Monoclinic MgCd3Hg3S7 from first principles

The starting structure is that of HgS (F-43m), with 3/7 of the Hg replaced by Cd and 1/7 of the Hg replaced by Mg in one ordered arrangement.

How was it computed?
r2SCAN: meta-GGA DFT (our DFT code), gave the structure
PBEsol: plane-wave DFT (our DFT code), relaxed for itself
PET-OMat-S: machine-learned potential, relaxed for itself

Computing times, on virtual CPUs of a shared AMD EPYC server
Method | k-points | One run
r2SCAN (our DFT code) | 6×3×3 | 3.7 min on 1 CPU
r2SCAN (VASP) | 6×3×3 | not given
PBEsol (our DFT code) | 6×3×3 | 2.5 min on 1 CPU
rSCAN (VASP) | 6×3×3 | not given
HSE06 (our DFT code) | 3×2×2 | 1.9 min on 2 CPUs
PET-OMat-S | n/a | under 1 s on 1 CPU
One run is the wall time to compute the 14-atom cell from scratch, at fixed geometry with those k-points, plus any analysis of its bands, orbitals and charges, which differs between methods. Semilocal runs correct the energies, forces and stresses of HSE06 (our DFT code) for a coarse k-mesh, and a single run's time leaves them out.

The formation energy's elemental references include the S8 molecule.

Where are the atoms?
data_MgCd3Hg3S7
_symmetry_space_group_name_H-M 'Cm'
_symmetry_Int_Tables_number 8
_cell_length_a 18.082
_cell_length_b 4.155
_cell_length_c 10.142
_cell_angle_alpha 90
_cell_angle_beta 111.99
_cell_angle_gamma 90
loop_
_atom_site_label
_atom_site_fract_x
_atom_site_fract_y
_atom_site_fract_z
Mg1 0.0009 0 0.9989
S1 0.2836 0 0.1054
S2 0.7141 0 0.3932
S3 0.1451 0 0.6821
S4 0.5667 0 0.9705
S5 0.9973 0 0.2388
S6 0.4304 0 0.533
S7 0.8624 0 0.8284
Cd1 0.4278 0 0.281
Cd2 0.2889 0 0.8578
Cd3 0.7124 0 0.1412
Hg1 0.8581 0 0.5723
Hg2 0.1394 0 0.4258
Hg3 0.5728 0 0.7215

Mg has 4 S at 2.45 to 2.46 Å; Cd has 4 S at 2.54 to 2.55 Å; Hg has 4 S at 2.56 to 2.57 Å.

What does the calculation predict?
Property | r2SCAN | PBEsol | PET-OMat-S
Formation energy (eV/atom) | −0.686 | −0.561 | −0.530
Bulk modulus (GPa) | n/a | 60 | 52
Shear modulus (GPa) | n/a | 17 | 17

What is known of its stability?
At 0 K, PBEsol finds no imaginary vibration at the zone centre.